Relaxed structures: Ta2NbMo2C5

Biaxial strain was applied to Ta2NbMo2C5 in the (001) plane. Positive strain is tensile. Indices refer to the conventional cell of the ordered crystal (I4/mmm). The atoms and the rest of the lattice relaxed, so that the only stress is the imposed one.

Ta2NbMo2C5 (I4/mmm), -1% biaxial strain in the (001) plane, relaxed in PBE (VASP):
{"group": "I4/mmm", "cell": {"a": 3.102, "c": 22.353}, "sites": [["C", "2a", 0, 0, 0], ["C", "4e", 0, 0, 0.2009], ["C", "4e", 0, 0, 0.4007], ["Mo", "4e", 0, 0, 0.1002], ["Nb", "2b", 0, 0, 0.5], ["Ta", "4e", 0, 0, 0.3027]]}

Ta2NbMo2C5 (I4/mmm), -2% biaxial strain in the (001) plane, relaxed in PBE (VASP):
{"group": "I4/mmm", "cell": {"a": 3.07, "c": 22.449}, "sites": [["C", "2a", 0, 0, 0], ["C", "4e", 0, 0, 0.2012], ["C", "4e", 0, 0, 0.4009], ["Mo", "4e", 0, 0, 0.1004], ["Nb", "2b", 0, 0, 0.5], ["Ta", "4e", 0, 0, 0.3031]]}

Ta2NbMo2C5 (I4/mmm), -3% biaxial strain in the (001) plane, relaxed in PBE (VASP):
{"group": "I4/mmm", "cell": {"a": 3.039, "c": 22.556}, "sites": [["C", "2a", 0, 0, 0], ["C", "4e", 0, 0, 0.2015], ["C", "4e", 0, 0, 0.4011], ["Mo", "4e", 0, 0, 0.1005], ["Nb", "2b", 0, 0, 0.5], ["Ta", "4e", 0, 0, 0.3037]]}

Ta2NbMo2C5 (I4/mmm), -3% biaxial strain in the (001) plane, other dimensions held, relaxed in PBE (VASP):
{"group": "I4/mmm", "cell": {"a": 3.039, "c": 22.265}, "sites": [["C", "2a", 0, 0, 0], ["C", "4e", 0, 0, 0.2013], ["C", "4e", 0, 0, 0.401], ["Mo", "4e", 0, 0, 0.1004], ["Nb", "2b", 0, 0, 0.5], ["Ta", "4e", 0, 0, 0.303]]}
